Co2PtNi5 (P4/mmm)

Co2PtNi5 was built from Fe2PtNi5 (P4/mmm; itself made from Ni3Fe by substitution) by replacing Fe by Co.

PBEsol: plane-wave DFT (Quantum ESPRESSO), gave the structure
PET-OMat-S: machine-learned potential, relaxed for itself
r2SCAN: meta-GGA DFT (VASP), at the PBEsol geometry

Computing times, on virtual CPUs of a shared server
Method | k-points | One run
PBEsol (Quantum ESPRESSO) | 10×10×5 | 4.4 min on 8 CPUs
r2SCAN (VASP) | 10×10×5 | not given
PET-OMat-S | n/a | under 1 s on 1 CPU
One run is the wall time to compute the 8-atom cell from scratch, at fixed geometry with those k-points, plus any analysis of its bands, orbitals and charges, which differs between methods.

The density of states is a broadened average over interpolated bands, and can be 20% or more from the value at the Fermi level itself. The spins were started parallel, and another order may lie lower.

Formation energy (eV/atom): PBEsol gives −0.013, PET-OMat-S gives −0.020
Spin moment per atom (μB): PBEsol gives 0.92, r2SCAN gives 1.00
Volume per atom (Å³): PBEsol gives 11.05, PET-OMat-S gives 11.47
Bulk modulus (GPa): PET-OMat-S gives 185
Density of states at E_F (states/eV per atom): PBEsol gives 1.42, r2SCAN gives 0.96

It has no band gap in PBEsol, and the states at the Fermi level are mainly Ni d and Co d.

At 0 K, PET-OMat-S finds no imaginary vibration in a supercell of 32 atoms.

The crystal is tetragonal (P4/mmm). Its primitive cell in fractional coordinates:
a, b, c = 3.543, 3.543, 7.041 Å; α, β, γ = 90°, 90°, 90°
Co 0 0 0
Co 0 0 0.5
Ni 0 0.5 0.2397
Ni 0.5 0.5 0
Ni 0.5 0 0.2397
Ni 0 0.5 0.7603
Ni 0.5 0 0.7603
Pt 0.5 0.5 0.5